Crystal record: Si7Ge4Sn3 (Cm)

The starting structure is that of Si (Fd-3m), with 2/7 of the Si replaced by Ge and 3/14 of the Si replaced by Sn in one ordered arrangement.

How was it computed?
VASP relaxed the cell in PBE, with PBE PAW potentials (Si, Ge_d, Sn_d), a 500 eV cutoff, Gaussian smearing of 0.02 eV. That geometry also served for the hybrid HSE06@PBE (GPAW). A copy was also relaxed with the machine-learned potential PET-OMat-S.

Computing times, on virtual CPUs of a shared server
Method | k-points | One run
PBE (VASP) | 7×7×3 | not given
MS2 (GPAW) | 7×7×3 | 13 min on 8 CPUs
HSE06@PBE (GPAW) | 4×4×2 | 11 min on 4 CPUs
PET-OMat-S | n/a | under 1 s on 1 CPU
One run is the wall time to compute the 14-atom cell from scratch, at fixed geometry with those k-points, plus any analysis of its bands, orbitals and charges, which differs between methods.

Where are the atoms?
The crystal is monoclinic (Cm). Its primitive cell in extended XYZ format, in Å:
14
Lattice="0 0 -4.0942 7.4703 4.9252 2.0471 1.929 -9.8502 0" pbc="T T T"
Si 3.749 -7.936 0
Si 2.566 -0.348 0
Si 5.981 0.254 -2.047
Si 4.953 -0.555 0
Si 4.25 -4.227 -2.047
Si 8.897 -2.509 -2.047
Si 7.997 -3.438 0
Ge 6.685 4.072 0
Ge 1.641 -1.369 -2.047
Ge 1.866 -3.877 -2.047
Ge 8.404 -0.089 -2.047
Sn 4.771 -6.756 -2.047
Sn 5.64 2.83 -2.047
Sn 5.382 -3.139 0

What does the calculation predict?
Property | PBE | HSE06@PBE | PET-OMat-S
Band gap (eV) | 0.26 | 0.79 | n/a
Formation energy (eV/atom) | 0.089 | n/a | 0.088
Volume per atom (Å³) | 24.30 | n/a | 24.28
Bulk modulus (GPa) | n/a | n/a | 62

What is known of its stability?
At 0 K, local-orbital optB88-vdW in the program CP2K finds no imaginary vibration at the zone centre. In PBE it is unstable against its elements.